Relaxed structures: CdCO3

Hydrostatic pressure was applied to CdCO3. The atoms and the lattice relaxed at each pressure.

CdCO3 (R-3c), at 1.5 GPa, relaxed in r2SCAN (VASP):
{"group": "R-3c", "cell": {"a": 4.954, "c": 16.108}, "sites": [["C", "6a", 0, 0, 0.25], ["Cd", "6b", 0, 0, 0], ["O", "18e", 0, 0.2603, 0.25]]}

CdCO3 (R-3c), at 1.5 GPa, relaxed in PBEsol (VASP):
{"group": "R-3c", "cell": {"a": 4.951, "c": 15.994}, "sites": [["C", "6a", 0, 0, 0.25], ["Cd", "6b", 0, 0, 0], ["O", "18e", 0, 0.2612, 0.25]]}

CdCO3 (R-3c), at 1.5 GPa, relaxed in LDA (GPAW):
{"group": "R-3c", "cell": {"a": 4.892, "c": 15.54}, "sites": [["C", "6a", 0, 0, 0.25], ["Cd", "6b", 0, 0, 0], ["O", "18e", 0, 0.2621, 0.75]]}

CdCO3 (R-3c), at 3 GPa, relaxed in r2SCAN (VASP):
{"group": "R-3c", "cell": {"a": 4.947, "c": 15.937}, "sites": [["C", "6a", 0, 0, 0.25], ["Cd", "6b", 0, 0, 0], ["O", "18e", 0, 0.2605, 0.75]]}

CdCO3 (R-3c), at 3 GPa, relaxed in LDA (GPAW):
{"group": "R-3c", "cell": {"a": 4.887, "c": 15.377}, "sites": [["C", "6a", 0, 0, 0.25], ["Cd", "6b", 0, 0, 0], ["O", "18e", 0, 0.2621, 0.75]]}

CdCO3 (R-3c), at 4.5 GPa, relaxed in r2SCAN (VASP):
{"group": "R-3c", "cell": {"a": 4.941, "c": 15.77}, "sites": [["C", "6a", 0, 0, 0.25], ["Cd", "6b", 0, 0, 0], ["O", "18e", 0, 0.2605, 0.25]]}

CdCO3 (R-3c), at 4.5 GPa, relaxed in PBEsol (VASP):
{"group": "R-3c", "cell": {"a": 4.938, "c": 15.637}, "sites": [["C", "6a", 0, 0, 0.25], ["Cd", "6b", 0, 0, 0], ["O", "18e", 0, 0.2613, 0.75]]}

CdCO3 (R-3c), at 4.5 GPa, relaxed in LDA (GPAW):
{"group": "R-3c", "cell": {"a": 4.883, "c": 15.217}, "sites": [["C", "6a", 0, 0, 0.25], ["Cd", "6b", 0, 0, 0], ["O", "18e", 0, 0.2621, 0.25]]}

CdCO3 (R-3c), at 6 GPa, relaxed in r2SCAN (VASP):
{"group": "R-3c", "cell": {"a": 4.936, "c": 15.605}, "sites": [["C", "6a", 0, 0, 0.25], ["Cd", "6b", 0, 0, 0], ["O", "18e", 0, 0.2605, 0.75]]}

CdCO3 (R-3c), at 6 GPa, relaxed in LDA (GPAW):
{"group": "R-3c", "cell": {"a": 4.88, "c": 15.06}, "sites": [["C", "6a", 0, 0, 0.25], ["Cd", "6b", 0, 0, 0], ["O", "18e", 0, 0.262, 0.25]]}
